Trigonal PbSbAsO6 from first principles

PbSbAsO6 was built from MnAs2O6 (P-31m) by replacing Mn by Pb, then replacing 50% of the As by Sb in an ordered pattern.

How was it computed?
VASP relaxed the cell in PBE, with PBE PAW potentials (O, As, Sb, Pb_d), a 520 eV cutoff, Gaussian smearing of 0.02 eV. That geometry also served for G0W0@PBE (VASP).

Computing times, on virtual CPUs of a shared server
Method | k-points | One run
PBE (VASP) | 6×6×5 | 90 s on 1 CPU
r2SCAN (VASP) | 6×6×5 | 2.6 min on 2 CPUs
HSE06 (VASP) | 3×3×3 | 4.6 min on 2 CPUs
G0W0@PBE (VASP) | 3×3×2 | 7.2 min on 16 CPUs
One run is the wall time to compute the 9-atom cell from scratch, at fixed geometry with those k-points, plus any analysis of its bands, orbitals and charges, which differs between methods.

The G0W0@PBE k-mesh misses a band edge, which was reached by a step of 0.30 eV along the PBE bands. Spin-orbit coupling is left out of the properties listed below, though the crystal holds Pb.

What does the calculation predict?
Method | Band gap (eV) | Formation energy (eV/atom) | Volume per atom (Å³) | Mean static permittivity
PBE | 1.96 | −1.347 | 14.25 | 18.7
G0W0@PBE | 3.63 | n/a | n/a | n/a

In PBE the gap is indirect; the valence edge is mainly O p and Pb s.

What is known of its stability?
At 0 K, PBE finds no imaginary vibration at the zone centre. Its PBE energy of mixing from PbAs2O6 and PbSb2O6 in the P-31m structure is +13 meV/atom.

Where are the atoms?
The crystal is trigonal (P312). Its primitive cell in JSON:
{"lattice_angstrom": [[5.1864, 0.0, 0.0], [-2.5932, 4.4916, 0.0], [0.0, 0.0, 5.5052]], "species": ["O", "O", "O", "O", "O", "O", "Pb", "Sb", "As"], "fractional": [[0.0194, 0.3914, 0.6976], [0.6086, 0.628, 0.6976], [0.372, 0.9806, 0.6976], [0.372, 0.3914, 0.3024], [0.6086, 0.9806, 0.3024], [0.0194, 0.628, 0.3024], [0.0, 0.0, 0.0], [0.6667, 0.3333, 0.5], [0.3333, 0.6667, 0.5]]}